Relaxed structures: GeSi10C

Biaxial strain was applied to GeSi10C in the (11-20) plane. Positive strain is tensile. Indices refer to the conventional cell of the ordered crystal (P3m1). The atoms and the rest of the lattice relaxed, so that the only stress is the imposed one.

GeSi10C (P3m1), relaxed in r2SCAN+rVV10 (our DFT code):
{"group": "P3m1", "cell": {"a": 3.744, "c": 18.421}, "sites": [["C", "1b", "1/3", "2/3", 0.9117], ["Ge", "1c", "2/3", "1/3", 0.0706], ["Si", "1a", 0, 0, 0.1179], ["Si", "1a", 0, 0, 0.245], ["Si", "1a", 0, 0, 0.6345], ["Si", "1a", 0, 0, 0.7617], ["Si", "1b", "1/3", "2/3", 0.2898], ["Si", "1b", "1/3", "2/3", 0.4172], ["Si", "1b", "1/3", "2/3", 0.8081], ["Si", "1c", "2/3", "1/3", 0.4622], ["Si", "1c", "2/3", "1/3", 0.5896], ["Si", "1c", "2/3", "1/3", 0.9417]]}

GeSi10C (P3m1), -0.75% biaxial strain in the (11-20) plane, relaxed in r2SCAN (our DFT code):
{"group": "Cm", "cell": {"a": 6.449, "b": 3.77, "c": 18.309, "beta": 90.0}, "sites": [["C", "2a", 0.1656, 0.5, 0.0881], ["Ge", "2a", 0.3344, 0, 0.9292], ["Si", "2a", 0.0008, 0, 0.7549], ["Si", "2a", 0.0011, 0, 0.2382], ["Si", "2a", 0.166, 0.5, 0.7103], ["Si", "2a", 0.166, 0.5, 0.1921], ["Si", "2a", 0.1671, 0.5, 0.5826], ["Si", "2a", 0.3323, 0, 0.538], ["Si", "2a", 0.3335, 0, 0.4103], ["Si", "2a", 0.335, 0, 0.0583], ["Si", "2a", 0.4986, 0.5, 0.3657], ["Si", "2a", 0.4994, 0.5, 0.8822]]}

GeSi10C (P3m1), -0.75% biaxial strain in the (11-20) plane, relaxed in PBEsol (our DFT code):
{"group": "Cm", "cell": {"a": 6.429, "b": 3.76, "c": 18.294, "beta": 90.0}, "sites": [["C", "2a", 0.1661, 0.5, 0.0877], ["Ge", "2a", 0.3341, 0, 0.9299], ["Si", "2a", 0.0006, 0, 0.755], ["Si", "2a", 0.0017, 0, 0.2381], ["Si", "2a", 0.1657, 0.5, 0.7102], ["Si", "2a", 0.1667, 0.5, 0.1917], ["Si", "2a", 0.1671, 0.5, 0.5827], ["Si", "2a", 0.3323, 0, 0.5378], ["Si", "2a", 0.3336, 0, 0.4103], ["Si", "2a", 0.3345, 0, 0.059], ["Si", "2a", 0.4987, 0.5, 0.3654], ["Si", "2a", 0.499, 0.5, 0.8823]]}

GeSi10C (P3m1), -0.75% biaxial strain in the (11-20) plane, relaxed in r2SCAN+rVV10 (our DFT code):
{"group": "Cm", "cell": {"a": 6.437, "b": 3.763, "c": 18.282, "beta": 90.0}, "sites": [["C", "2a", 0.1656, 0.5, 0.0879], ["Ge", "2a", 0.3344, 0, 0.9293], ["Si", "2a", 0.0007, 0, 0.7549], ["Si", "2a", 0.0012, 0, 0.2382], ["Si", "2a", 0.1659, 0.5, 0.7103], ["Si", "2a", 0.1661, 0.5, 0.192], ["Si", "2a", 0.1672, 0.5, 0.5827], ["Si", "2a", 0.3323, 0, 0.538], ["Si", "2a", 0.3335, 0, 0.4104], ["Si", "2a", 0.335, 0, 0.0583], ["Si", "2a", 0.4986, 0.5, 0.3657], ["Si", "2a", 0.4993, 0.5, 0.8822]]}

GeSi10C (P3m1), +0.75% biaxial strain in the (11-20) plane, relaxed in r2SCAN (our DFT code):
{"group": "Cm", "cell": {"a": 6.546, "b": 3.734, "c": 18.585, "beta": 90.0}, "sites": [["C", "2a", 0.3319, 0, 0.9112], ["Ge", "2a", 0.168, 0.5, 0.0705], ["Si", "2a", 0.0008, 0, 0.7617], ["Si", "2a", 0.0009, 0, 0.245], ["Si", "2a", 0.1657, 0.5, 0.4623], ["Si", "2a", 0.1668, 0.5, 0.5896], ["Si", "2a", 0.1686, 0.5, 0.9417], ["Si", "2a", 0.3324, 0, 0.8081], ["Si", "2a", 0.3328, 0, 0.29], ["Si", "2a", 0.3338, 0, 0.4172], ["Si", "2a", 0.4986, 0.5, 0.6347], ["Si", "2a", 0.4997, 0.5, 0.118]]}

GeSi10C (P3m1), +0.75% biaxial strain in the (11-20) plane, relaxed in PBEsol (our DFT code):
{"group": "Cm", "cell": {"a": 6.527, "b": 3.721, "c": 18.571, "beta": 90.0}, "sites": [["C", "2a", 0.3321, 0, 0.9116], ["Ge", "2a", 0.1678, 0.5, 0.07], ["Si", "2a", 0.0008, 0, 0.2448], ["Si", "2a", 0.0011, 0, 0.7618], ["Si", "2a", 0.1657, 0.5, 0.4625], ["Si", "2a", 0.1668, 0.5, 0.5896], ["Si", "2a", 0.1685, 0.5, 0.9411], ["Si", "2a", 0.3327, 0, 0.2901], ["Si", "2a", 0.3327, 0, 0.8084], ["Si", "2a", 0.3338, 0, 0.4172], ["Si", "2a", 0.4986, 0.5, 0.6349], ["Si", "2a", 0.4994, 0.5, 0.118]]}

GeSi10C (P3m1), +0.75% biaxial strain in the (11-20) plane, relaxed in r2SCAN+rVV10 (our DFT code):
{"group": "Cm", "cell": {"a": 6.534, "b": 3.726, "c": 18.558, "beta": 90.0}, "sites": [["C", "2a", 0.332, 0, 0.9114], ["Ge", "2a", 0.168, 0.5, 0.0704], ["Si", "2a", 0.0008, 0, 0.2449], ["Si", "2a", 0.0009, 0, 0.7617], ["Si", "2a", 0.1657, 0.5, 0.4623], ["Si", "2a", 0.1668, 0.5, 0.5896], ["Si", "2a", 0.1686, 0.5, 0.9417], ["Si", "2a", 0.3325, 0, 0.8081], ["Si", "2a", 0.3328, 0, 0.29], ["Si", "2a", 0.3338, 0, 0.4172], ["Si", "2a", 0.4986, 0.5, 0.6347], ["Si", "2a", 0.4997, 0.5, 0.118]]}

GeSi10C (P3m1), +1.5% biaxial strain in the (11-20) plane, relaxed in r2SCAN (our DFT code):
{"group": "Cm", "cell": {"a": 6.595, "b": 3.719, "c": 18.724, "beta": 90.0}, "sites": [["C", "2a", 0.33, 0, 0.9109], ["Ge", "2a", 0.1695, 0.5, 0.0704], ["Si", "2a", 0.0001, 0, 0.1181], ["Si", "2a", 0.0006, 0, 0.7617], ["Si", "2a", 0.0017, 0, 0.2449], ["Si", "2a", 0.165, 0.5, 0.4625], ["Si", "2a", 0.1666, 0.5, 0.5896], ["Si", "2a", 0.1709, 0.5, 0.9417], ["Si", "2a", 0.3313, 0, 0.8081], ["Si", "2a", 0.3326, 0, 0.2901], ["Si", "2a", 0.3341, 0, 0.4172], ["Si", "2a", 0.4974, 0.5, 0.6348]]}

GeSi10C (P3m1), +1.5% biaxial strain in the (11-20) plane, relaxed in PBEsol (our DFT code):
{"group": "Cm", "cell": {"a": 6.575, "b": 3.706, "c": 18.709, "beta": 90.0}, "sites": [["C", "2a", 0.3305, 0, 0.9112], ["Ge", "2a", 0.1691, 0.5, 0.0699], ["Si", "2a", 0.0012, 0, 0.7618], ["Si", "2a", 0.0016, 0, 0.2447], ["Si", "2a", 0.1649, 0.5, 0.4627], ["Si", "2a", 0.1667, 0.5, 0.5896], ["Si", "2a", 0.1706, 0.5, 0.9411], ["Si", "2a", 0.3319, 0, 0.8085], ["Si", "2a", 0.3323, 0, 0.2902], ["Si", "2a", 0.3342, 0, 0.4171], ["Si", "2a", 0.4974, 0.5, 0.6351], ["Si", "2a", 0.4995, 0.5, 0.1181]]}

GeSi10C (P3m1), +1.5% biaxial strain in the (11-20) plane, relaxed in SG4 (VASP):
{"group": "Cm", "cell": {"a": 6.546, "b": 3.69, "c": 18.665, "beta": 90.0}, "sites": [["C", "2a", 0.331, 0, 0.9115], ["Ge", "2a", 0.1688, 0.5, 0.0694], ["Si", "2a", 0.0014, 0, 0.2446], ["Si", "2a", 0.0017, 0, 0.7618], ["Si", "2a", 0.1649, 0.5, 0.4628], ["Si", "2a", 0.1668, 0.5, 0.5896], ["Si", "2a", 0.1702, 0.5, 0.9407], ["Si", "2a", 0.3321, 0, 0.2903], ["Si", "2a", 0.3324, 0, 0.8088], ["Si", "2a", 0.3341, 0, 0.417], ["Si", "2a", 0.4975, 0.5, 0.6353], ["Si", "2a", 0.4992, 0.5, 0.1182]]}

GeSi10C (P3m1), +1.5% biaxial strain in the (11-20) plane, relaxed in r2SCAN+rVV10 (our DFT code):
{"group": "Cm", "cell": {"a": 6.583, "b": 3.712, "c": 18.696, "beta": 90.0}, "sites": [["C", "2a", 0.3302, 0, 0.911], ["Ge", "2a", 0.1694, 0.5, 0.0703], ["Si", "2a", 0.0008, 0, 0.7616], ["Si", "2a", 0.0017, 0, 0.2448], ["Si", "2a", 0.165, 0.5, 0.4625], ["Si", "2a", 0.1666, 0.5, 0.5895], ["Si", "2a", 0.1708, 0.5, 0.9417], ["Si", "2a", 0.3315, 0, 0.8082], ["Si", "2a", 0.3325, 0, 0.2901], ["Si", "2a", 0.3341, 0, 0.4172], ["Si", "2a", 0.4974, 0.5, 0.6348], ["Si", "2a", 0.5, 0.5, 0.1181]]}

GeSi10C (P3m1), +1.5% biaxial strain in the (11-20) plane, other dimensions held, relaxed in r2SCAN (our DFT code):
{"group": "Cm", "cell": {"a": 6.595, "b": 3.751, "c": 18.724, "beta": 90.0}, "sites": [["C", "2a", 0.3313, 0, 0.9108], ["Ge", "2a", 0.1685, 0.5, 0.0707], ["Si", "2a", 0.0001, 0, 0.1181], ["Si", "2a", 0.0005, 0, 0.7617], ["Si", "2a", 0.0011, 0, 0.2451], ["Si", "2a", 0.1656, 0.5, 0.4623], ["Si", "2a", 0.1666, 0.5, 0.5896], ["Si", "2a", 0.1693, 0.5, 0.9418], ["Si", "2a", 0.332, 0, 0.808], ["Si", "2a", 0.3329, 0, 0.29], ["Si", "2a", 0.3339, 0, 0.4173], ["Si", "2a", 0.4983, 0.5, 0.6346]]}

GeSi10C (P3m1), +1.5% biaxial strain in the (11-20) plane, other dimensions held, relaxed in PBEsol (our DFT code):
{"group": "Cm", "cell": {"a": 6.575, "b": 3.74, "c": 18.709, "beta": 90.0}, "sites": [["C", "2a", 0.3316, 0, 0.9111], ["Ge", "2a", 0.1683, 0.5, 0.0701], ["Si", "2a", 0.0009, 0, 0.7618], ["Si", "2a", 0.001, 0, 0.2449], ["Si", "2a", 0.1655, 0.5, 0.4625], ["Si", "2a", 0.1667, 0.5, 0.5897], ["Si", "2a", 0.1691, 0.5, 0.9412], ["Si", "2a", 0.3323, 0, 0.8083], ["Si", "2a", 0.3327, 0, 0.2901], ["Si", "2a", 0.3339, 0, 0.4173], ["Si", "2a", 0.4983, 0.5, 0.6349], ["Si", "2a", 0.4997, 0.5, 0.1181]]}

GeSi10C (P3m1), +1.5% biaxial strain in the (11-20) plane, other dimensions held, relaxed in r2SCAN+rVV10 (our DFT code):
{"group": "Cm", "cell": {"a": 6.583, "b": 3.745, "c": 18.696, "beta": 90.0}, "sites": [["C", "2a", 0.3314, 0, 0.9109], ["Ge", "2a", 0.1684, 0.5, 0.0706], ["Si", "2a", 0.0006, 0, 0.7617], ["Si", "2a", 0.0011, 0, 0.245], ["Si", "2a", 0.1656, 0.5, 0.4623], ["Si", "2a", 0.1667, 0.5, 0.5896], ["Si", "2a", 0.1692, 0.5, 0.9418], ["Si", "2a", 0.3321, 0, 0.808], ["Si", "2a", 0.3328, 0, 0.29], ["Si", "2a", 0.3339, 0, 0.4173], ["Si", "2a", 0.4983, 0.5, 0.6347], ["Si", "2a", 0.4999, 0.5, 0.1181]]}
